Relaxed structures: In6N5As

One point defect at a time was put into In6N5As: N vacancy (site 2 of 5); N vacancy (site 3 of 5). The perfect cell has 36 atoms. Its lattice was held, and the atoms relaxed.

In6N5As (P3m1), relaxed in r2SCAN (VASP):
{"group": "P3m1", "cell": {"a": 3.642, "c": 18.133}, "sites": [["As", "1c", "2/3", "1/3", 0.1188], ["In", "1b", "1/3", "2/3", 0.1976], ["In", "1b", "1/3", "2/3", 0.5077], ["In", "1b", "1/3", "2/3", 0.8158], ["In", "1c", "2/3", "1/3", 0.3528], ["In", "1c", "2/3", "1/3", 0.662], ["In", "1c", "2/3", "1/3", 0.9699], ["N", "1b", "1/3", "2/3", 0.3155], ["N", "1b", "1/3", "2/3", 0.6277], ["N", "1b", "1/3", "2/3", 0.9372], ["N", "1c", "2/3", "1/3", 0.4721], ["N", "1c", "2/3", "1/3", 0.7828]]}

In6N5As (P3m1), relaxed in PBEsol (Quantum ESPRESSO):
{"group": "P3m1", "cell": {"a": 3.616, "c": 18.099}, "sites": [["As", "1c", "2/3", "1/3", 0.1184], ["In", "1b", "1/3", "2/3", 0.1985], ["In", "1b", "1/3", "2/3", 0.5079], ["In", "1b", "1/3", "2/3", 0.8156], ["In", "1c", "2/3", "1/3", 0.3532], ["In", "1c", "2/3", "1/3", 0.662], ["In", "1c", "2/3", "1/3", 0.9697], ["N", "1b", "1/3", "2/3", 0.316], ["N", "1b", "1/3", "2/3", 0.6275], ["N", "1b", "1/3", "2/3", 0.9368], ["N", "1c", "2/3", "1/3", 0.4721], ["N", "1c", "2/3", "1/3", 0.7824]]}

A neutral N vacancy (site 2 of 5) in In6N5As (P3m1), 36-atom cell, relaxed in r2SCAN (VASP):
{"group": "P31m", "cell": {"a": 6.308, "c": 18.133}, "sites": [["As", "3c", 0, 0.6633, 0.1188], ["In", "1a", 0, 0, 0.196], ["In", "1a", 0, 0, 0.5183], ["In", "1a", 0, 0, 0.8164], ["In", "2b", "1/3", "2/3", 0.1991], ["In", "2b", "1/3", "2/3", 0.5087], ["In", "2b", "1/3", "2/3", 0.8128], ["In", "3c", 0, 0.6654, 0.9691], ["In", "3c", 0, 0.6703, 0.3544], ["In", "3c", 0, 0.6729, 0.6592], ["N", "1a", 0, 0, 0.314], ["N", "1a", 0, 0, 0.9376], ["N", "2b", "1/3", "2/3", 0.3172], ["N", "2b", "1/3", "2/3", 0.6286], ["N", "2b", "1/3", "2/3", 0.935], ["N", "3c", 0, 0.6689, 0.7808], ["N", "3c", 0, 0.6704, 0.4736]]}

A neutral N vacancy (site 2 of 5) in In6N5As (P3m1), 36-atom cell, relaxed in PBEsol (Quantum ESPRESSO):
{"group": "P31m", "cell": {"a": 6.263, "c": 18.099}, "sites": [["As", "3c", 0, 0.6625, 0.1182], ["In", "1a", 0, 0, 0.1967], ["In", "1a", 0, 0, 0.5182], ["In", "1a", 0, 0, 0.8162], ["In", "2b", "1/3", "2/3", 0.2003], ["In", "2b", "1/3", "2/3", 0.5091], ["In", "2b", "1/3", "2/3", 0.8124], ["In", "3c", 0, 0.6653, 0.9687], ["In", "3c", 0, 0.6704, 0.3549], ["In", "3c", 0, 0.6742, 0.659], ["N", "1a", 0, 0, 0.3143], ["N", "1a", 0, 0, 0.9371], ["N", "2b", "1/3", "2/3", 0.3179], ["N", "2b", "1/3", "2/3", 0.6286], ["N", "2b", "1/3", "2/3", 0.9342], ["N", "3c", 0, 0.669, 0.7802], ["N", "3c", 0, 0.6705, 0.4739]]}

A neutral N vacancy (site 3 of 5) in In6N5As (P3m1), 36-atom cell, relaxed in r2SCAN (VASP):
{"group": "P31m", "cell": {"a": 6.308, "c": 18.133}, "sites": [["As", "1a", 0, 0, 0.1173], ["As", "2b", "1/3", "2/3", 0.1211], ["In", "1a", 0, 0, 0.3671], ["In", "1a", 0, 0, 0.6625], ["In", "1a", 0, 0, 0.9681], ["In", "2b", "1/3", "2/3", 0.3533], ["In", "2b", "1/3", "2/3", 0.6588], ["In", "2b", "1/3", "2/3", 0.9718], ["In", "3c", 0, 0.3273, 0.1996], ["In", "3c", 0, 0.3296, 0.5044], ["In", "3c", 0, 0.3353, 0.815], ["N", "1a", 0, 0, 0.7832], ["N", "2b", "1/3", "2/3", 0.4725], ["N", "2b", "1/3", "2/3", 0.78], ["N", "3c", 0, 0.3285, 0.3174], ["N", "3c", 0, 0.3308, 0.6253], ["N", "3c", 0, 0.335, 0.9367]]}

A neutral N vacancy (site 3 of 5) in In6N5As (P3m1), 36-atom cell, relaxed in PBEsol (Quantum ESPRESSO):
{"group": "P31m", "cell": {"a": 6.263, "c": 18.099}, "sites": [["As", "1a", 0, 0, 0.1165], ["As", "2b", "1/3", "2/3", 0.1204], ["In", "1a", 0, 0, 0.3684], ["In", "1a", 0, 0, 0.6624], ["In", "1a", 0, 0, 0.9668], ["In", "2b", "1/3", "2/3", 0.3545], ["In", "2b", "1/3", "2/3", 0.6583], ["In", "2b", "1/3", "2/3", 0.9709], ["In", "3c", 0, 0.327, 0.2013], ["In", "3c", 0, 0.3279, 0.5045], ["In", "3c", 0, 0.3356, 0.8143], ["N", "1a", 0, 0, 0.7828], ["N", "2b", "1/3", "2/3", 0.4733], ["N", "2b", "1/3", "2/3", 0.7792], ["N", "3c", 0, 0.3282, 0.3185], ["N", "3c", 0, 0.3306, 0.6251], ["N", "3c", 0, 0.3352, 0.9358]]}
